Relaxed structures: RbLiZnO2

In RbLiZnO2, a fraction x of the Li atoms was replaced by Na. Every composition used one cell of 10 atoms with 2 of these sites, and the atoms and the lattice relaxed.

Rb2NaLiZn2O4 (Cm), relaxed in PBEsol:
{"group": "Cm", "cell": {"a": 12.156, "b": 3.428, "c": 8.653, "beta": 123.45}, "sites": [["Li", "2a", 0.1254, 0.5, 0.4508], ["Na", "2a", 0.3423, 0, 0.5664], ["O", "2a", 0.0659, 0.5, 0.8047], ["O", "2a", 0.153, 0, 0.5573], ["O", "2a", 0.3596, 0.5, 0.4277], ["O", "2a", 0.464, 0, 0.2004], ["Rb", "2a", 0.1644, 0, 0.1306], ["Rb", "2a", 0.3242, 0.5, 0.881], ["Zn", "2a", 0.0474, 0, 0.672], ["Zn", "2a", 0.4537, 0.5, 0.309]]}

RbNaZnO2 (C2/m), relaxed in PBEsol:
{"group": "C2/m", "cell": {"a": 12.294, "b": 3.512, "c": 8.86, "beta": 124.77}, "sites": [["Na", "4i", 0.1485, 0.5, 0.4123], ["O", "4i", 0.0701, 0.5, 0.8078], ["O", "4i", 0.1486, 0, 0.5627], ["Rb", "4i", 0.1765, 0, 0.114], ["Zn", "4i", 0.0503, 0, 0.6757]]}
